Relaxed structures: SiO2

One point defect at a time was put into SiO2: O vacancy; Si vacancy; F interstitial. The perfect cell has 24 atoms. Its lattice was held, and the atoms relaxed.

A neutral F interstitial in SiO2 (P42/mnm), 24-atom cell, spin-polarized, relaxed in PBEsol (Quantum ESPRESSO):
25
Lattice="-4.196 4.196 0 -4.196 -4.196 0 4.196 0 5.3582" pbc="T T T"
O -1.331 -1.297 0.041
Si -0.087 0.018 0.008
O -2.852 1.327 0.038
O -5.437 -1.236 0.05
Si -4.121 0.062 0.051
F -6.466 0.748 0.68
O -3.302 -0.823 1.374
O -0.801 0.845 1.369
Si -2.089 2.155 1.37
O -3.491 3.325 1.393
Si -1.969 -2.016 1.492
O -4.695 0.964 1.471
Si -4.113 0.013 2.726
Si 0.026 0.099 2.719
O -2.806 1.29 2.697
O -1.25 2.962 2.671
O -2.914 -2.8 2.753
O -1.254 -1.201 2.803
O -0.95 -3.454 3.983
O 0.88 -0.657 4.009
Si -2.116 2.166 3.999
Si -2.077 -2.056 4.09
O -3.382 -0.781 4.093
O -0.804 0.892 4.09
O 0.754 -2.643 4.95
